Crystal record: RbMnAs3O9 (P-6c2)

The starting structure is that of KCoP3O9 (P-6c2), with Co replaced by Mn, K replaced by Rb, and P replaced by As.

Method
VASP relaxed the atoms and the lattice in PBE+U, with PBE PAW potentials (O, Mn_pv, As, Rb_sv), a 520 eV cutoff, Gaussian smearing of 0.05 eV, U = 3.9 eV on Mn d and 4×4×2 k-points along the computed cell's own vectors. r2SCAN was run once at that geometry, with no U, from the same starting spins. The spins are collinear and spin–orbit coupling is left out, so no moment has an orbital part. An atom's moment is the part within a sphere round it, so the atoms' moments needn't add up to the cell's. In a test, such moments on V to Ni lay typically 0.2 to 0.4 μB from measured ordered moments. In a test, a search of spin orders like the one below ended with antiparallel spins for three in four known antiferromagnets, and with parallel ones for seven in eight ferromagnets.

Computing times, on virtual CPUs of a shared server
Method | k-points | Work | Runs | Total CPU time
PBE+U (VASP) | 4×4×2 | 1 cell of 28 atoms, relaxed | 5 | 87 min
r2SCAN (VASP) | 4×4×2 | 1 cell of 28 atoms, fixed geometry | 1 | 43 min
A total includes any relaxation, mostly from another method's geometry, and further runs for band edges, spin states, other properties or references, whose cells and meshes can differ.

The PBE+U formation energy is against the pure elements, each relaxed by the same method but with no U on Mn. It includes the fitted corrections of Wang et al. (2021) that the Materials Project uses: −0.687 eV for each O and −1.668 eV for each Mn. In a test on known compounds, such values lay typically 0.05 eV per atom from measured enthalpies, and over 0.18 in one case of ten. It doesn't show whether the crystal is stable against other compounds.

Results
Property | Method and value
Net spin moment of the 28-atom cell | PBE+U gives 0.00 μB, r2SCAN gives 0.00 μB
Formation energy | PBE+U gives −1.842 eV/atom
Volume | PBE+U gives 17.09 Å³ per atom

In PBE+U the state given has antiparallel spins that cancel, and a gap at the computed k-points. Its spins started with sizes of 5 μB on Mn. The crystal was first relaxed from a start with parallel spins, and one other pattern of signs was then tried at that geometry. That lay 9 meV per atom of Mn below the first state, so it was relaxed in its turn and is the one given. The first had parallel spins, with a net moment of 10.00 μB for this cell. So small a difference leaves the true order open. The relaxation kept the symmetry of the atoms and their starting spins. Any distortions of under 0.02 Å were then averaged out.

Structure
The crystal is hexagonal (P-6c2). Its 28-atom cell in POSCAR format:
RbMnAs3O9
1.0
7.2036 0 0
-3.6018 6.2385 0
0 0 10.6458
O Mn As Rb
18 2 6 2
Direct
0.8031 0.0569 0.25
0.9431 0.7462 0.25
0.2538 0.1969 0.25
0.8031 0.7462 0.75
0.9431 0.1969 0.75
0.2538 0.0569 0.75
0.5844 0.6648 0.1146
0.3352 0.9196 0.1146
0.0804 0.4156 0.1146
0.5844 0.6648 0.3854
0.3352 0.9196 0.3854
0.0804 0.4156 0.3854
0.5844 0.9196 0.6146
0.3352 0.4156 0.6146
0.0804 0.6648 0.6146
0.5844 0.9196 0.8854
0.3352 0.4156 0.8854
0.0804 0.6648 0.8854
0.3333 0.6667 0
0.3333 0.6667 0.5
0.7088 0.7751 0.25
0.2249 0.9336 0.25
0.0664 0.2912 0.25
0.7088 0.9336 0.75
0.2249 0.2912 0.75
0.0664 0.7751 0.75
0.6667 0.3333 0.5
0.6667 0.3333 0

Spin moments in μB, in the same order of atoms:
PBE+U: 0.00 0.00 0.00 0.00 0.00 0.00 0.00 0.00 0.00 0.00 0.00 0.00 0.00 0.00 0.00 0.00 0.00 0.00 4.62 −4.62 0.00 0.00 0.00 0.00 0.00 0.00 0.00 0.00
r2SCAN: 0.00 0.00 0.00 0.00 0.00 0.00 0.01 0.01 0.01 −0.01 −0.01 −0.01 −0.01 −0.01 −0.01 0.01 0.01 0.01 4.53 −4.53 0.00 0.00 0.00 0.00 0.00 0.00 0.00 0.00